Relaxed structures: BP

The outermost plane of B on both faces of a (10-10) film of BP was replaced by Al, Ga or In. The film has 12 atoms in its cell. They relaxed, at the in-plane lattice that an earlier step gave it.

A (10-10) film of BP, about 8 Å thick, relaxed in PBEsol (VASP):
12
Lattice="3.18 0 0 0 5.2753 0 0 0 19.4281" pbc="T T F"
P 1.59 3.333 6.491
B 1.59 5.126 6.836
P 0 0.714 7.381
B 0 2.663 7.386
P 0 3.321 9.249
B 0 0.009 9.267
P 1.59 0.683 10.179
B 1.59 2.647 10.161
B 1.59 0.026 12.042
P 1.59 3.352 12.047
B 0 2.489 12.593
P 0 0.695 12.937

A (10-10) film of BP, about 8 Å thick, with Al for the outermost B, relaxed in PBEsol (VASP):
12
Lattice="3.18 0 0 0 5.2753 0 0 0 19.4437" pbc="T T F"
Al 1.59 0.14 5.899
P 1.59 2.976 6.203
B 0 2.675 7.344
P 0 0.755 7.569
P 0 3.339 9.188
B 0 0.006 9.346
B 1.59 2.643 10.098
P 1.59 0.701 10.256
P 1.59 3.393 11.875
B 1.59 0.037 12.099
P 0 0.339 13.241
Al 0 2.778 13.545

A (10-10) film of BP, about 8 Å thick, with Ga for the outermost B, relaxed in PBEsol (VASP):
12
Lattice="3.18 0 0 0 5.2753 0 0 0 19.4437" pbc="T T F"
Ga 1.59 0.095 5.878
P 1.59 2.959 6.209
B 0 2.683 7.348
P 0 0.768 7.563
P 0 3.359 9.19
B 0 0.027 9.344
B 1.59 2.664 10.1
P 1.59 0.722 10.253
P 1.59 3.406 11.881
B 1.59 0.046 12.095
P 0 0.322 13.235
Ga 0 2.732 13.566

A (10-10) film of BP, about 8 Å thick, with In for the outermost B, relaxed in PBEsol (VASP):
12
Lattice="3.18 0 0 0 5.2753 0 0 0 19.4437" pbc="T T F"
In 1.59 0.183 5.405
P 1.59 2.914 6.222
B 0 2.665 7.364
P 0 0.744 7.552
P 0 3.358 9.192
B 0 0.027 9.341
B 1.59 2.664 10.102
P 1.59 0.721 10.251
P 1.59 3.382 11.891
B 1.59 0.027 12.08
P 0 0.276 13.222
In 0 2.821 14.039
